Relaxed structures: C6F4I2

Biaxial strain was applied to C6F4I2 in the (001) plane. Positive strain is tensile. The atoms and the rest of the lattice relaxed, so that the only stress is the imposed one.

C6F4I2 (P21/c), relaxed in HSE06+D3 (VASP):
{"group": "P2_1/c", "cell": {"a": 8.135, "b": 6.046, "c": 9.289, "beta": 101.03}, "sites": [["C", "4e", 0.0272, 0.6939, 0.4311], ["C", "4e", 0.1361, 0.123, 0.076], ["C", "4e", 0.161, 0.5731, 0.5059], ["F", "4e", 0.0586, 0.619, 0.8644], ["F", "4e", 0.316, 0.6488, 0.5089], ["I", "4e", 0.3358, 0.197, 0.6873]]}

C6F4I2 (P21/c), relaxed in rVV10 (our DFT code):
{"group": "P2_1/c", "cell": {"a": 7.899, "b": 5.918, "c": 8.966, "beta": 100.03}, "sites": [["C", "4e", 0.0319, 0.7016, 0.4317], ["C", "4e", 0.1381, 0.1319, 0.076], ["C", "4e", 0.1677, 0.5718, 0.5067], ["F", "4e", 0.0684, 0.6033, 0.8643], ["F", "4e", 0.3306, 0.6467, 0.5103], ["I", "4e", 0.3436, 0.1727, 0.6882]]}

C6F4I2 (P21/c), -2% biaxial strain in the (001) plane, relaxed in HSE06+D3 (VASP):
{"group": "P2_1/c", "cell": {"a": 7.982, "b": 5.937, "c": 9.553, "beta": 100.14}, "sites": [["C", "4e", 0.0333, 0.6944, 0.432], ["C", "4e", 0.1342, 0.1263, 0.0771], ["C", "4e", 0.1654, 0.5701, 0.5078], ["F", "4e", 0.0706, 0.6176, 0.8667], ["F", "4e", 0.3248, 0.6423, 0.5124], ["I", "4e", 0.3315, 0.1881, 0.6895]]}

C6F4I2 (P21/c), -2% biaxial strain in the (001) plane, relaxed in rVV10 (our DFT code):
{"group": "P2_1/c", "cell": {"a": 7.751, "b": 5.803, "c": 9.26, "beta": 99.16}, "sites": [["C", "4e", 0.0372, 0.7014, 0.431], ["C", "4e", 0.1368, 0.1342, 0.0774], ["C", "4e", 0.1718, 0.5692, 0.5073], ["F", "4e", 0.079, 0.6034, 0.8635], ["F", "4e", 0.3389, 0.641, 0.5113], ["I", "4e", 0.3408, 0.1656, 0.6905]]}

C6F4I2 (P21/c), -2% biaxial strain in the (001) plane, relaxed in r2SCAN+D3(BJ) (our DFT code):
{"group": "P2_1/c", "cell": {"a": 7.813, "b": 5.869, "c": 9.324, "beta": 99.77}, "sites": [["C", "4e", 0.0379, 0.6979, 0.4322], ["C", "4e", 0.1346, 0.1337, 0.0766], ["C", "4e", 0.1704, 0.5661, 0.5078], ["F", "4e", 0.0797, 0.6127, 0.8667], ["F", "4e", 0.334, 0.6339, 0.5121], ["I", "4e", 0.3339, 0.1691, 0.6885]]}

C6F4I2 (P21/c), -1% biaxial strain in the (001) plane, relaxed in HSE06+D3 (VASP):
{"group": "P2_1/c", "cell": {"a": 8.064, "b": 5.998, "c": 9.412, "beta": 100.57}, "sites": [["C", "4e", 0.0304, 0.6941, 0.4317], ["C", "4e", 0.135, 0.1253, 0.0761], ["C", "4e", 0.1632, 0.5709, 0.5065], ["F", "4e", 0.0649, 0.6186, 0.8656], ["F", "4e", 0.3203, 0.6443, 0.5102], ["I", "4e", 0.3332, 0.1912, 0.6874]]}

C6F4I2 (P21/c), -1% biaxial strain in the (001) plane, relaxed in rVV10 (our DFT code):
{"group": "P2_1/c", "cell": {"a": 7.83, "b": 5.862, "c": 9.096, "beta": 99.56}, "sites": [["C", "4e", 0.0342, 0.7017, 0.4314], ["C", "4e", 0.1375, 0.1327, 0.0768], ["C", "4e", 0.1695, 0.5711, 0.5071], ["F", "4e", 0.073, 0.6029, 0.8639], ["F", "4e", 0.3343, 0.645, 0.511], ["I", "4e", 0.3425, 0.1701, 0.6897]]}

C6F4I2 (P21/c), -1% biaxial strain in the (001) plane, relaxed in r2SCAN+D3(BJ) (our DFT code):
{"group": "P2_1/c", "cell": {"a": 7.893, "b": 5.929, "c": 9.167, "beta": 100.1}, "sites": [["C", "4e", 0.0347, 0.6983, 0.4326], ["C", "4e", 0.1354, 0.1318, 0.0761], ["C", "4e", 0.1681, 0.5684, 0.5077], ["F", "4e", 0.0734, 0.6119, 0.8673], ["F", "4e", 0.3293, 0.6386, 0.5118], ["I", "4e", 0.3357, 0.1744, 0.6879]]}

C6F4I2 (P21/c), +1% biaxial strain in the (001) plane, relaxed in HSE06+D3 (VASP):
{"group": "P2_1/c", "cell": {"a": 8.227, "b": 6.119, "c": 9.135, "beta": 101.54}, "sites": [["C", "4e", 0.0251, 0.6936, 0.4317], ["C", "4e", 0.1361, 0.1221, 0.0754], ["C", "4e", 0.1589, 0.5738, 0.5061], ["F", "4e", 0.0545, 0.6197, 0.8653], ["F", "4e", 0.3118, 0.6503, 0.5095], ["I", "4e", 0.3358, 0.1995, 0.6863]]}

C6F4I2 (P21/c), +1% biaxial strain in the (001) plane, relaxed in rVV10 (our DFT code):
{"group": "P2_1/c", "cell": {"a": 7.988, "b": 5.98, "c": 8.799, "beta": 100.49}, "sites": [["C", "4e", 0.0281, 0.7018, 0.432], ["C", "4e", 0.1391, 0.1294, 0.0753], ["C", "4e", 0.165, 0.5746, 0.5063], ["F", "4e", 0.061, 0.6028, 0.8646], ["F", "4e", 0.325, 0.6525, 0.5096], ["I", "4e", 0.3459, 0.1793, 0.6873]]}

C6F4I2 (P21/c), +1% biaxial strain in the (001) plane, relaxed in r2SCAN+D3(BJ) (our DFT code):
{"group": "P2_1/c", "cell": {"a": 8.053, "b": 6.048, "c": 8.885, "beta": 100.99}, "sites": [["C", "4e", 0.0287, 0.6984, 0.4332], ["C", "4e", 0.1369, 0.1283, 0.0747], ["C", "4e", 0.1635, 0.5722, 0.5069], ["F", "4e", 0.0615, 0.6117, 0.8681], ["F", "4e", 0.3201, 0.6466, 0.5107], ["I", "4e", 0.3391, 0.1839, 0.6856]]}

C6F4I2 (P21/c), +2% biaxial strain in the (001) plane, relaxed in HSE06+D3 (VASP):
{"group": "P2_1/c", "cell": {"a": 8.309, "b": 6.18, "c": 9.007, "beta": 101.97}, "sites": [["C", "4e", 0.0228, 0.6933, 0.432], ["C", "4e", 0.1364, 0.1203, 0.0755], ["C", "4e", 0.1569, 0.5752, 0.5063], ["F", "4e", 0.0499, 0.6202, 0.8659], ["F", "4e", 0.3076, 0.6533, 0.5099], ["I", "4e", 0.3363, 0.2037, 0.6864]]}

C6F4I2 (P21/c), +2% biaxial strain in the (001) plane, relaxed in rVV10 (our DFT code):
{"group": "P2_1/c", "cell": {"a": 8.068, "b": 6.04, "c": 8.673, "beta": 101.13}, "sites": [["C", "4e", 0.0254, 0.7013, 0.4321], ["C", "4e", 0.1398, 0.128, 0.0744], ["C", "4e", 0.1629, 0.5755, 0.5056], ["F", "4e", 0.0556, 0.604, 0.8643], ["F", "4e", 0.3208, 0.6546, 0.5084], ["I", "4e", 0.3473, 0.1829, 0.686]]}

C6F4I2 (P21/c), +2% biaxial strain in the (001) plane, relaxed in r2SCAN+D3(BJ) (our DFT code):
{"group": "P2_1/c", "cell": {"a": 8.133, "b": 6.108, "c": 8.761, "beta": 101.54}, "sites": [["C", "4e", 0.0259, 0.6981, 0.4334], ["C", "4e", 0.1375, 0.1266, 0.0741], ["C", "4e", 0.1614, 0.5736, 0.5066], ["F", "4e", 0.0562, 0.6125, 0.8682], ["F", "4e", 0.3158, 0.6496, 0.5101], ["I", "4e", 0.3405, 0.1883, 0.6846]]}

C6F4I2 (P21/c), +2% biaxial strain in the (001) plane, other dimensions held, relaxed in HSE06+D3 (VASP):
{"group": "P2_1/c", "cell": {"a": 8.309, "b": 6.18, "c": 9.279, "beta": 101.26}, "sites": [["C", "4e", 0.0244, 0.6916, 0.4323], ["C", "4e", 0.1348, 0.1184, 0.0759], ["C", "4e", 0.157, 0.5753, 0.507], ["F", "4e", 0.0529, 0.6234, 0.8667], ["F", "4e", 0.3079, 0.6531, 0.5111], ["I", "4e", 0.3327, 0.2084, 0.6873]]}

C6F4I2 (P21/c), +2% biaxial strain in the (001) plane, other dimensions held, relaxed in rVV10 (our DFT code):
{"group": "P2_1/c", "cell": {"a": 8.067, "b": 6.04, "c": 8.956, "beta": 100.27}, "sites": [["C", "4e", 0.0273, 0.6995, 0.4322], ["C", "4e", 0.138, 0.1259, 0.0756], ["C", "4e", 0.1631, 0.5756, 0.5067], ["F", "4e", 0.0594, 0.6072, 0.8654], ["F", "4e", 0.3212, 0.6544, 0.5103], ["I", "4e", 0.3432, 0.1876, 0.6879]]}

C6F4I2 (P21/c), +2% biaxial strain in the (001) plane, other dimensions held, relaxed in r2SCAN+D3(BJ) (our DFT code):
{"group": "P2_1/c", "cell": {"a": 8.133, "b": 6.108, "c": 9.015, "beta": 100.68}, "sites": [["C", "4e", 0.0282, 0.6963, 0.4336], ["C", "4e", 0.1355, 0.1254, 0.0749], ["C", "4e", 0.1617, 0.5728, 0.5074], ["F", "4e", 0.0607, 0.6157, 0.8692], ["F", "4e", 0.3164, 0.6478, 0.5116], ["I", "4e", 0.3358, 0.1909, 0.6859]]}
